Relaxed structures: YHfIr2

Films of YHfIr2 with (110) faces were cut to different thicknesses. Each has the bulk's composition, and bare surfaces. The in-plane lattice was held at the bulk's, and all atoms relaxed.

YHfIr2 (P4/mmm), relaxed in vdW-DF2 (VASP):
{"group": "P4/mmm", "cell": {"a": 3.33, "c": 7.312}, "sites": [["Hf", "1b", 0, 0, 0.5], ["Ir", "2h", 0.5, 0.5, 0.2767], ["Y", "1a", 0, 0, 0]]}

The (110) surface of YHfIr2 (P4/mmm), 4.5 Å film, relaxed in r2SCAN (VASP):
8
Lattice="7.2354 0 0 0 4.5407 0 0 0 15.2629" pbc="T T F"
Y 0 2.27 6.374
Hf 3.618 2.27 6.481
Ir 2.032 0 6.702
Ir 5.203 0 6.702
Ir 2.032 2.27 8.561
Ir 5.203 2.27 8.561
Hf 3.618 0 8.782
Y 0 0 8.889

The (110) surface of YHfIr2 (P4/mmm), 4.5 Å film, relaxed in PBEsol (VASP):
8
Lattice="7.1716 0 0 0 4.5066 0 0 0 15.2629" pbc="T T F"
Y 0 2.253 6.382
Hf 3.586 2.253 6.475
Ir 1.999 0 6.72
Ir 5.173 0 6.72
Ir 1.999 2.253 8.543
Ir 5.173 2.253 8.543
Hf 3.586 0 8.787
Y 0 0 8.881

The (110) surface of YHfIr2 (P4/mmm), 4.5 Å film, relaxed in vdW-DF2 (VASP):
8
Lattice="7.3115 0 0 0 4.7093 0 0 0 15.2629" pbc="T T F"
Y 0 2.355 6.366
Hf 3.656 2.355 6.495
Ir 2.014 0 6.635
Ir 5.298 0 6.635
Ir 2.014 2.355 8.628
Ir 5.298 2.355 8.628
Hf 3.656 0 8.768
Y 0 0 8.897

The (110) surface of YHfIr2 (P4/mmm), 6.8 Å film, relaxed in r2SCAN (VASP):
12
Lattice="7.2354 0 0 0 4.5407 0 0 0 17.5258" pbc="T T F"
Y 0 2.27 6.229
Hf 3.618 2.27 6.512
Ir 2.021 0 6.642
Ir 5.214 0 6.642
Y 0 0 8.763
Hf 3.618 0 8.763
Ir 2.003 2.27 8.763
Ir 5.233 2.27 8.763
Ir 2.021 0 10.884
Ir 5.214 0 10.884
Hf 3.618 2.27 11.014
Y 0 2.27 11.297

The (110) surface of YHfIr2 (P4/mmm), 6.8 Å film, relaxed in PBEsol (VASP):
12
Lattice="7.1716 0 0 0 4.5066 0 0 0 17.5258" pbc="T T F"
Y 0 2.253 6.257
Hf 3.586 2.253 6.521
Ir 1.989 0 6.658
Ir 5.183 0 6.658
Y 0 0 8.763
Hf 3.586 0 8.763
Ir 1.97 2.253 8.763
Ir 5.202 2.253 8.763
Ir 1.989 0 10.867
Ir 5.183 0 10.867
Hf 3.586 2.253 11.005
Y 0 2.253 11.269

The (110) surface of YHfIr2 (P4/mmm), 6.8 Å film, relaxed in vdW-DF2 (VASP):
12
Lattice="7.3115 0 0 0 4.7093 0 0 0 17.5258" pbc="T T F"
Y 0 2.355 6.182
Ir 2.02 0 6.547
Ir 5.291 0 6.547
Hf 3.656 2.355 6.466
Y 0 0 8.763
Hf 3.656 0 8.763
Ir 1.993 2.355 8.763
Ir 5.319 2.355 8.763
Ir 2.02 0 10.979
Ir 5.291 0 10.979
Hf 3.656 2.355 11.06
Y 0 2.355 11.343

The (110) surface of YHfIr2 (P4/mmm), 9.1 Å film, relaxed in r2SCAN (VASP):
16
Lattice="7.2354 0 0 0 4.5407 0 0 0 19.7887" pbc="T T F"
Y 0 2.27 6.17
Hf 3.618 2.27 6.477
Ir 2.028 0 6.653
Ir 5.207 0 6.653
Y 0 0 8.676
Ir 2.001 2.27 8.733
Ir 5.235 2.27 8.733
Hf 3.618 0 8.758
Hf 3.618 2.27 11.031
Ir 2.001 0 11.056
Ir 5.235 0 11.056
Y 0 2.27 11.112
Ir 2.028 2.27 13.136
Ir 5.207 2.27 13.136
Hf 3.618 0 13.312
Y 0 0 13.618

The (110) surface of YHfIr2 (P4/mmm), 9.1 Å film, relaxed in PBEsol (VASP):
16
Lattice="7.1716 0 0 0 4.5066 0 0 0 19.7887" pbc="T T F"
Y 0 2.253 6.21
Hf 3.586 2.253 6.491
Ir 1.997 0 6.678
Ir 5.175 0 6.678
Y 0 0 8.693
Ir 1.97 2.253 8.734
Ir 5.201 2.253 8.734
Hf 3.586 0 8.769
Hf 3.586 2.253 11.019
Ir 1.97 0 11.054
Ir 5.201 0 11.054
Y 0 2.253 11.095
Ir 1.997 2.253 13.11
Ir 5.175 2.253 13.11
Hf 3.586 0 13.298
Y 0 0 13.578

The (110) surface of YHfIr2 (P4/mmm), 9.1 Å film, relaxed in vdW-DF2 (VASP):
16
Lattice="7.3115 0 0 0 4.7093 0 0 0 19.7887" pbc="T T F"
Y 0 2.355 6.094
Hf 3.656 2.355 6.403
Ir 2.027 0 6.509
Ir 5.285 0 6.509
Y 0 0 8.631
Hf 3.656 0 8.709
Ir 2.001 2.355 8.69
Ir 5.311 2.355 8.69
Ir 2.001 0 11.098
Ir 5.311 0 11.098
Hf 3.656 2.355 11.08
Y 0 2.355 11.158
Ir 2.027 2.355 13.28
Ir 5.285 2.355 13.28
Hf 3.656 0 13.386
Y 0 0 13.694
